Computed properties of Sc2BiTe (R-3m)

The starting structure is a calculated one from the Alexandria database (agm005674072).

VASP relaxed the cell in r2SCAN, with PBE PAW potentials (Sc_sv, Te, Bi_d), a 450 eV cutoff, Gaussian smearing of 0.1 eV. That geometry also served for the hybrid HSE06 (VASP). A copy was also relaxed with PBEsol (GPAW) and the machine-learned potential PET-MAD-S 1.6.

Computing times, on virtual CPUs of a shared Intel Xeon server
Method | k-points | One run
r2SCAN (VASP) | 10×10×10 | not given
r2SCAN (GPAW) | 10×10×10 | 4.3 min on 8 CPUs
PBEsol (GPAW) | 10×10×10 | 4.1 min on 4 CPUs
HSE06 (VASP) | 10×10×10 | not given
PET-MAD-S 1.6 | n/a | under 1 s on 1 CPU
One run is the wall time to compute the 4-atom cell from scratch, at fixed geometry with those k-points, plus any analysis of its bands, orbitals and charges, which differs between methods. HSE06 (VASP) takes its exact exchange from every second k-point along each axis.

HSE06 tends to make a metal's bands too wide and its moments too large, so a GGA is often nearer to measurement. The density of states is a broadened average over interpolated bands, and can be 20% or more from the value at the Fermi level itself.

Formation energy (eV/atom): r2SCAN gives −1.082, PBEsol gives −0.967, PET-MAD-S 1.6 gives −1.103
Volume per atom (Å³): r2SCAN gives 26.43, PBEsol gives 25.26, PET-MAD-S 1.6 gives 26.34
Bulk modulus (GPa): PET-MAD-S 1.6 gives 59
Density of states at E_F (states/eV per atom): r2SCAN gives 0.56, HSE06 gives 0.44, PBEsol gives 0.54
Shear modulus (GPa): PET-MAD-S 1.6 gives 33
Debye temperature from elasticity (K): PET-MAD-S 1.6 gives 247
Highest phonon at Γ (cm⁻¹): PET-MAD-S 1.6 gives 190

It has no band gap in r2SCAN, and the states at the Fermi level are mainly Sc d. It has none in HSE06 either.

At 0 K, BEEF-vdW in the program VASP finds no imaginary vibration at the zone centre.

data_Sc2BiTe
_symmetry_space_group_name_H-M 'R-3m'
_symmetry_Int_Tables_number 166
_cell_length_a 4.213
_cell_length_b 4.213
_cell_length_c 20.627
_cell_angle_alpha 90
_cell_angle_beta 90
_cell_angle_gamma 120
loop_
_atom_site_label
_atom_site_fract_x
_atom_site_fract_y
_atom_site_fract_z
Sc1 0 0 0.251
Te1 0 0 0.5
Bi1 0 0 0